Relaxed structures: AcInTe2

In AcInTe2, every Te atom was replaced by S or Se. Each began in the structure of AcInTe2, and the atoms and the lattice relaxed within its symmetry.

AcInS2 (P21/m), relaxed in PBEsol:
{"group": "P2_1/m", "cell": {"a": 5.946, "b": 4.465, "c": 8.022, "beta": 109.81}, "sites": [["Ac", "2e", 0.3362, 0.75, 0.7], ["In", "2e", 0.2092, 0.75, 0.1826], ["S", "2e", 0.2091, 0.25, 0.4276], ["S", "2e", 0.2453, 0.25, 0.9289]]}

AcInSe2 (P21/m), relaxed in PBEsol:
{"group": "P2_1/m", "cell": {"a": 6.137, "b": 4.578, "c": 8.391, "beta": 109.91}, "sites": [["Ac", "2e", 0.3396, 0.75, 0.6996], ["In", "2e", 0.2188, 0.75, 0.1806], ["Se", "2e", 0.2107, 0.25, 0.4266], ["Se", "2e", 0.2449, 0.25, 0.9302]]}

AcInSe2 (P21/m), held on the lattice of AcInTe2, relaxed in r2SCAN:
{"group": "P2_1/m", "cell": {"a": 6.603, "b": 4.834, "c": 9.16, "beta": 110.12}, "sites": [["Ac", "2e", 0.3198, 0.75, 0.7014], ["In", "2e", 0.1985, 0.75, 0.2021], ["Se", "2e", 0.2096, 0.25, 0.4355], ["Se", "2e", 0.2429, 0.25, 0.9071]]}

AcInSe2 (P21/m), held on the lattice of AcInTe2, relaxed in PBEsol:
{"group": "P2_1/m", "cell": {"a": 6.484, "b": 4.76, "c": 8.988, "beta": 110.27}, "sites": [["Ac", "2e", 0.3315, 0.75, 0.7033], ["In", "2e", 0.2017, 0.75, 0.196], ["Se", "2e", 0.213, 0.25, 0.4351], ["Se", "2e", 0.2498, 0.25, 0.9171]]}
